Orthorhombic CuTlAl from first principles

This crystal was derived from CuInAl (Fmmm; itself made from Al2Cu by substitution) by replacing In by Tl.

The geometry is from PBEsol (VASP, 500 eV cutoff) under symmetry constraints. Values from the machine-learned potential PET-MAD-S 1.6 and PBE (GPAW) follow a separate relaxation.

Computing times, on virtual CPUs of a shared server
Method | k-points | One run
PBEsol (VASP) | 10×10×10 | not given
PBE (GPAW) | 10×10×10 | 4.1 min on 8 CPUs
r2SCAN+rVV10 (VASP) | 10×10×10 | not given
PET-MAD-S 1.6 | n/a | under 1 s on 1 CPU
One run is the wall time to compute the 6-atom cell from scratch, at fixed geometry with those k-points, plus any analysis of its bands, orbitals and charges, which differs between methods.

A machine-learned potential finds that this structure, once disturbed, distorts and gains at least 48 meV per atom. The density of states is a broadened average over interpolated bands, and can be 20% or more from the value at the Fermi level itself.

Property | PBEsol | PET-MAD-S 1.6 | PBE
Formation energy (eV/atom) | 0.137 | 0.144 | 0.134
Volume per atom (Å³) | 19.06 | 20.52 | 20.86
Density of states at E_F (states/eV per atom) | 0.37 | n/a | 0.41
Highest phonon at Γ (cm⁻¹) | n/a | 412 | n/a

It has no band gap in PBEsol.

At 0 K, local-orbital LDA in the program CP2K finds no imaginary vibration at the zone centre, though PET-MAD-S 1.6 finds almost no stiffness against one strain. In PBEsol it is unstable against its elements.

data_CuTlAl
_symmetry_space_group_name_H-M 'Fmmm'
_symmetry_Int_Tables_number 69
_cell_length_a 5.286
_cell_length_b 8.53
_cell_length_c 10.144
_cell_angle_alpha 90
_cell_angle_beta 90
_cell_angle_gamma 90
loop_
_atom_site_label
_atom_site_fract_x
_atom_site_fract_y
_atom_site_fract_z
Al1 0 0 0.2112
Cu1 0.25 0.25 0.25
Tl1 0 0.3272 0